Relaxed structures: PbTiO3

In PbTiO3, one O atom in 18 (next to 2 Ti) was replaced by N or F. All runs used one cell of 30 atoms, in which the atoms and the lattice relaxed.

PbTiO3 (P4mm), relaxed in PBEsol (GPAW):
{"group": "P4mm", "cell": {"a": 3.871, "c": 4.232}, "sites": [["O", "1a", 0, 0, 0.9992], ["O", "2c", 0, 0.5, 0.4937], ["Pb", "1b", 0.5, 0.5, 0.1226], ["Ti", "1a", 0, 0, 0.5809]]}

N substituting for O (next to 2 Ti) in PbTiO3 (P4mm), 1 in 18, spin-polarized, relaxed in PBEsol (GPAW) (doubtful):
30
Lattice="3.8975 3.8631 -4.2081 3.8975 -3.8631 -4.2081 -3.8995 0 -8.4177" pbc="T T T"
Pb 3.888 0.041 -16.254
Ti 1.928 -1.932 -14.388
Ti 1.924 1.932 -14.372
O 1.967 -1.932 -12.617
O 1.901 1.932 -12.592
Pb 3.916 -0.002 -12.136
Pb -0.009 -0.041 -12.046
O 1.989 0.006 -10.561
O 5.843 0 -10.562
N -0.007 -1.932 -10.523
O -0.005 1.932 -10.529
Ti 1.965 -1.932 -10.193
Ti 1.966 1.932 -10.22
O 2.003 -1.932 -8.408
O 1.976 1.932 -8.445
Pb 0.019 0.002 -7.928
Pb 3.886 0.006 -7.902
O 0.011 -1.932 -6.388
O -1.909 -0.006 -6.353
O 1.945 0 -6.353
O 0.031 1.932 -6.38
O 3.87 1.932 -6.36
O 3.888 -1.932 -6.301
O 5.808 -0.008 -6.331
Ti 1.948 -1.932 -5.989
Ti 1.95 1.932 -5.971
O 1.9 -1.932 -4.217
O 1.938 1.932 -4.195
Pb -0.011 -0.006 -3.694
O 1.911 0.008 -2.123

F substituting for O (next to 2 Ti) in PbTiO3 (P4mm), 1 in 18, spin-polarized, relaxed in PBEsol (GPAW):
30
Lattice="3.9379 3.9135 -4.0452 3.9379 -3.9135 -4.0452 -3.9393 0 -8.092" pbc="T T T"
Pb 3.918 -0.109 -15.782
O 1.989 0.008 -14.155
Ti 1.844 1.957 -13.926
Ti 1.961 -1.957 -13.848
O 1.952 1.957 -12.104
O 1.916 -1.957 -12.043
Pb -0.02 0.109 -11.737
Pb 3.967 0.065 -11.704
O 3.948 -1.957 -10.077
O -1.949 -0.008 -10.11
O 1.944 -0.008 -10.112
O 5.91 0.01 -10.121
O -0.007 1.957 -10.117
O 3.933 1.957 -10.1
F -0.005 -1.957 -10.04
Ti 2.094 -1.957 -9.889
Ti 1.967 1.957 -9.823
O 1.949 -1.957 -8.066
O 1.964 1.957 -8.018
Pb 0.029 -0.065 -7.659
Pb 3.924 -0.059 -7.664
O 3.949 -1.957 -6.092
O -1.994 0.008 -6.067
O 1.973 -0.01 -6.076
O 3.93 1.957 -6.039
Ti 1.977 -1.957 -5.761
Ti 1.967 1.957 -5.828
O 2.026 -1.957 -3.952
O 2.003 1.957 -4.003
Pb -0.014 0.059 -3.618
